Relaxed structures: Al2NP

In strained Al2NP, one Al atom in 18 (3-fold site) was replaced by Ga or Hg. All runs used one cell of 36 atoms, in which the atoms and the lattice normal to the strained plane relaxed.

Al2NP (P3m1), under -0.5% of biaxial strain in the (0001) plane (on the ordered crystal's own axes), relaxed in PBEsol (VASP):
{"group": "P3m1", "cell": {"a": 3.44, "c": 5.783}, "sites": [["Al", "1a", 0, 0, 0.5476], ["Al", "1b", "1/3", "2/3", 0.9593], ["N", "1a", 0, 0, 0.8761], ["P", "1b", "1/3", "2/3", 0.367]]}

Ga substituting for Al (3-fold site) in Al2NP (P3m1), under -0.5% of biaxial strain in the (0001) plane (on the ordered crystal's own axes), 1 in 18, relaxed in PBEsol (VASP):
{"group": "R3m", "cell": {"a": 10.319, "c": 17.373}, "sites": [["Al", "3a", 0, 0, 0.2365], ["Al", "3a", 0, 0, 0.9026], ["Al", "9b", 0.1083, 0.5541, 0.0397], ["Al", "9b", 0.1108, 0.2217, 0.7062], ["Al", "9b", 0.111, 0.222, 0.0399], ["Al", "18c", 0.0006, 0.3345, 0.5693], ["Ga", "3a", 0, 0, 0.564], ["N", "9b", 0.1051, 0.5526, 0.2638], ["N", "9b", 0.1107, 0.5554, 0.9304], ["N", "9b", 0.111, 0.2221, 0.9306], ["P", "3a", 0, 0, 0.1004], ["P", "3a", 0, 0, 0.4303], ["P", "3a", 0, 0, 0.7668], ["P", "18c", 0.0008, 0.3336, 0.7669]]}

Hg substituting for Al (3-fold site) in Al2NP (P3m1), under -0.5% of biaxial strain in the (0001) plane (on the ordered crystal's own axes), 1 in 18, relaxed in PBEsol (VASP):
{"group": "R3m", "cell": {"a": 10.319, "c": 17.621}, "sites": [["Al", "3a", 0, 0, 0.239], ["Al", "3a", 0, 0, 0.9018], ["Al", "9b", 0.1044, 0.5522, 0.0364], ["Al", "9b", 0.1057, 0.5529, 0.3727], ["Al", "9b", 0.1107, 0.2215, 0.0389], ["Al", "18c", 0.0002, 0.3286, 0.9032], ["Hg", "3a", 0, 0, 0.5595], ["N", "9b", 0.0745, 0.5373, 0.2684], ["N", "9b", 0.1077, 0.5539, 0.9293], ["N", "9b", 0.1111, 0.2221, 0.931], ["P", "3a", 0, 0, 0.1019], ["P", "3a", 0, 0, 0.4214], ["P", "3a", 0, 0, 0.7651], ["P", "18c", 0.0018, 0.3341, 0.102]]}
